Relaxed structures: Pb8Sn2S5Se5

In Pb8Sn2S5Se5, one Sn atom in 4 was replaced by Ga, In or Sb. All runs used one cell of 40 atoms, in which the atoms and the lattice relaxed.

Pb8Sn2S5Se5 (P-1), relaxed in r2SCAN:
{"group": "P-1", "cell": {"a": 4.272, "b": 7.399, "c": 17.631, "alpha": 86.0, "beta": 83.05, "gamma": 89.94}, "sites": [["Pb", "2i", 0.0516, 0.8417, 0.8977], ["Pb", "2i", 0.1513, 0.5577, 0.6982], ["Pb", "2i", 0.3476, 0.9569, 0.3044], ["Pb", "2i", 0.45, 0.6416, 0.0996], ["S", "1c", 0, 0.5, 0], ["S", "2i", 0.203, 0.9036, 0.594], ["S", "2i", 0.3992, 0.3006, 0.2018], ["Se", "1d", 0.5, 0, 0], ["Se", "2i", 0.1011, 0.2011, 0.7975], ["Se", "2i", 0.2979, 0.6011, 0.404], ["Sn", "2i", 0.2503, 0.2393, 0.4998]]}

Ga substituting for Sn in Pb8Sn2S5Se5 (P-1), 1 in 4, relaxed in PBEsol:
40
Lattice="-0.5222 4.2111 7.2752 0.5299 4.1996 -7.268 -17.1819 -2.1185 -0.0118" pbc="T T T"
Pb -1.345 4.199 -6.118
Se -13.24 2.09 -5.816
Se -9.872 4.205 -4.307
Pb -4.921 4.209 -4.05
S 0.265 4.187 -3.65
Pb -11.718 2.105 -3.194
Se -6.783 2.14 -2.873
Pb -1.534 2.094 -2.622
Pb -1.513 6.31 -2.608
S -13.53 0.001 -2.164
S -13.551 4.19 -2.187
Sn -8.467 -0.011 -1.76
Ga -8.478 4.193 -1.707
Se -3.367 4.202 -1.46
Pb -15.331 2.083 -1.159
S -10.098 2.14 -0.73
S -10.112 6.243 -0.749
Pb -5.226 2.11 -0.319
Pb -5.24 6.292 -0.333
Se -0.019 2.104 -0.001
Se 0.005 6.32 0.023
Pb -11.879 -0.032 0.331
Pb -11.922 4.181 0.283
S -7.061 4.181 0.649
S -7.025 -0.005 0.703
Pb -1.857 4.212 1.164
Se -13.782 2.069 1.432
Sn -8.697 2.106 1.729
Sn -8.698 6.303 1.736
S -3.649 2.12 2.207
S -3.67 6.303 2.182
Pb -15.641 -0.021 2.59
Pb -15.619 4.189 2.607
Se -10.436 4.198 2.903
Pb -5.515 4.222 3.208
S -17.426 2.09 3.629
Pb -12.262 2.085 4.062
Se -7.328 2.061 4.377
Se -3.919 4.192 5.789
Pb -15.843 2.101 6.124

Ga substituting for Sn in Pb8Sn2S5Se5 (P-1), 1 in 4, relaxed in r2SCAN (doubtful: this method may have relaxed the cell to another structure than the given one):
40
Lattice="-0.5283 4.2798 7.3701 0.5312 4.263 -7.3601 -17.3923 -2.1418 -0.0191" pbc="T T T"
Pb -1.347 4.255 -6.195
Se -13.416 2.171 -5.895
Se -10.021 4.272 -4.412
Pb -4.976 4.238 -4.099
S 0.258 4.286 -3.706
Pb -11.865 2.122 -3.251
Se -6.854 2.187 -2.881
Pb -1.551 2.127 -2.655
Pb -1.541 6.411 -2.639
S -13.723 0.027 -2.221
S -13.725 4.294 -2.221
Ga -8.49 3.969 -1.628
Se -3.423 4.294 -1.478
Pb -15.516 2.124 -1.174
S -10.205 2.238 -0.74
S -10.28 6.442 -0.702
Pb -5.279 2.12 -0.328
Pb -5.299 6.365 -0.346
Se -0.014 2.176 -0.001
Se -0.008 6.449 0.024
Pb -12.058 -0.037 0.349
Pb -12.068 4.255 0.288
S -7.151 4.229 0.592
S -7.136 0.02 0.706
Pb -1.874 4.277 1.177
Se -13.971 2.167 1.462
Sn -8.859 6.402 1.725
Sn -8.806 2.07 1.762
S -3.691 6.463 2.211
S -3.695 2.193 2.254
Pb -15.832 0.001 2.616
Pb -15.822 4.273 2.635
Se -10.584 4.286 2.936
Pb -5.564 4.243 3.257
S -17.651 2.174 3.669
Pb -12.416 2.115 4.102
Se -7.374 2.161 4.422
Sn -9.087 4.165 5.571
Se -3.966 4.272 5.831
Pb -16.042 2.146 6.193

In substituting for Sn in Pb8Sn2S5Se5 (P-1), 1 in 4, spin-polarized, relaxed in PBEsol:
40
Lattice="-0.519 4.196 7.2444 0.5055 4.2288 -7.2644 -17.2997 -2.0786 -0.0464" pbc="T T T"
Pb -1.354 4.231 -6.116
Se -13.352 2.162 -5.847
Se -9.954 4.244 -4.307
Pb -4.959 4.237 -4.078
S 0.252 4.205 -3.656
Pb -11.839 2.14 -3.235
Se -6.856 2.181 -2.886
Pb -1.548 2.117 -2.611
Pb -1.546 6.326 -2.622
S -13.625 0.036 -2.173
S -13.682 4.236 -2.226
Sn -8.532 0.016 -1.778
In -8.557 4.23 -1.774
Se -3.395 4.226 -1.477
Pb -15.453 2.134 -1.202
S -10.149 2.225 -0.779
S -10.17 6.233 -0.8
Pb -5.275 6.326 -0.352
Pb -5.264 2.119 -0.334
Se -0.033 2.098 0.001
Se -17.309 4.253 -0.036
Pb -12.07 0.001 0.286
Pb -12.044 4.223 0.25
S -7.147 4.219 0.581
S -7.065 0.009 0.688
Pb -1.867 4.213 1.133
Se -13.877 2.093 1.392
Sn -8.762 2.124 1.694
Sn -8.769 6.319 1.684
S -3.681 2.136 2.188
S -3.711 6.299 2.164
Pb -15.761 0.018 2.561
Pb -15.767 4.227 2.553
Se -10.521 4.225 2.86
Pb -5.447 4.229 3.179
S -17.534 2.136 3.572
Pb -12.355 2.108 4.012
Se -7.382 2.052 4.363
Se -3.944 4.2 5.75
Pb -15.959 2.116 6.053

In substituting for Sn in Pb8Sn2S5Se5 (P-1), 1 in 4, spin-polarized, relaxed in r2SCAN:
40
Lattice="-0.5273 4.2522 7.3454 0.5142 4.2813 -7.3632 -17.5163 -2.1065 -0.0427" pbc="T T T"
Pb -1.337 4.282 -6.203
Se -13.513 2.21 -5.905
Se -10.101 4.286 -4.342
Pb -5.012 4.278 -4.14
S 0.252 4.247 -3.705
Pb -11.976 2.173 -3.302
Se -6.938 2.208 -2.903
Pb -1.581 6.401 -2.658
Pb -1.564 2.147 -2.644
S -13.822 0.028 -2.17
S -13.862 4.29 -2.245
In -8.666 4.286 -1.819
Se -3.435 4.287 -1.49
Pb -15.624 2.158 -1.215
S -10.266 2.31 -0.762
S -10.293 6.288 -0.806
Pb -5.332 2.142 -0.354
Pb -5.339 6.411 -0.371
Se -0.043 2.126 0.022
Se -0.019 6.411 0.034
Pb -12.26 -0.002 0.289
Pb -12.183 4.282 0.251
S -7.258 4.263 0.579
S -7.151 0.015 0.688
Pb -1.884 4.264 1.142
Se -14.051 2.11 1.418
Sn -8.877 2.186 1.639
Sn -8.884 6.398 1.703
S -3.727 2.167 2.247
S -3.765 6.379 2.237
Pb -15.951 0.023 2.598
Pb -15.989 4.277 2.588
Se -10.656 4.281 2.898
Pb -5.486 4.282 3.225
S -17.747 2.18 3.639
Pb -12.493 2.128 4.057
Se -7.477 2.076 4.473
Sn -9.127 4.229 5.518
Se -4.002 4.248 5.829
Pb -16.159 2.144 6.136

Sb substituting for Sn in Pb8Sn2S5Se5 (P-1), 1 in 4, relaxed in PBEsol:
40
Lattice="-0.5232 4.238 7.3167 0.5323 4.2006 -7.2944 -17.2644 -2.1281 -0.0174" pbc="T T T"
Pb -1.303 4.205 -6.136
Se -13.314 2.109 -5.856
Se -9.929 4.196 -4.33
Pb -4.906 4.198 -4.079
S 0.267 4.202 -3.652
Pb -11.815 2.089 -3.23
Se -6.815 2.134 -2.897
Pb -1.524 2.104 -2.608
Pb -1.526 6.313 -2.602
S -13.597 -0.021 -2.174
S -13.618 4.189 -2.19
Sn -8.504 -0.016 -1.762
Sb -8.523 4.197 -1.734
Se -3.386 4.219 -1.464
Pb -15.401 2.094 -1.164
S -10.136 2.192 -0.753
S -10.14 6.233 -0.728
Pb -5.238 2.1 -0.309
Pb -5.229 6.325 -0.288
Se -0.009 2.098 0.011
Se 0.004 6.336 0.029
Pb -12.066 -0.019 0.306
Pb -12.02 4.212 0.316
S -7.117 4.22 0.636
S -7.055 -0.004 0.704
Pb -1.845 4.215 1.161
Se -13.845 2.074 1.456
Sn -8.742 2.104 1.762
Sn -8.738 6.326 1.762
S -3.673 2.136 2.208
S -3.669 6.307 2.22
Pb -15.734 -0.004 2.617
Pb -15.744 4.203 2.626
Se -10.485 4.211 2.926
Pb -5.399 4.225 3.239
S -17.512 2.117 3.639
Pb -12.34 2.106 4.079
Se -7.342 2.075 4.413
Se -3.94 4.234 5.825
Pb -15.935 2.105 6.135

Sb substituting for Sn in Pb8Sn2S5Se5 (P-1), 1 in 4, relaxed in r2SCAN (doubtful: this method may have relaxed the cell to another structure than the given one):
40
Lattice="-0.531 4.302 7.4179 0.5387 4.2702 -7.399 -17.4708 -2.159 -0.0149" pbc="T T T"
Pb -1.326 4.273 -6.218
Se -13.467 2.178 -5.944
Se -10.084 4.272 -4.457
Pb -4.94 4.257 -4.137
S -17.185 2.104 -3.742
Pb -11.981 2.129 -3.26
Se -6.844 2.096 -2.96
Pb -1.557 2.141 -2.645
Pb -1.567 6.405 -2.63
S -13.775 -0.015 -2.256
S -13.78 4.266 -2.254
Sn -8.497 -0.024 -1.793
Sb -8.708 4.257 -1.593
Se -3.412 4.288 -1.511
Pb -15.603 2.127 -1.179
S -10.24 2.342 -0.765
S -10.223 6.231 -0.749
Pb -5.309 2.119 -0.307
Pb -5.297 6.428 -0.288
Se -0.005 2.15 -0.014
Se -17.457 4.269 -0.019
Pb -12.193 4.285 0.349
Pb -12.258 -0.023 0.376
S -7.228 4.297 0.6
S -7.098 -0.009 0.673
Pb -1.873 4.276 1.167
Se -13.995 2.087 1.463
Sn -8.879 2.124 1.89
Sn -8.865 6.425 1.857
S -3.682 2.13 2.212
S -3.692 6.458 2.224
Pb -15.941 -0.001 2.658
Pb -15.965 4.266 2.684
Se -10.605 4.278 2.937
Pb -5.478 4.289 3.329
S -17.709 2.166 3.673
Pb -12.508 2.132 4.142
Se -7.384 2.195 4.447
Se -3.977 4.3 5.881
Pb -16.148 2.139 6.222
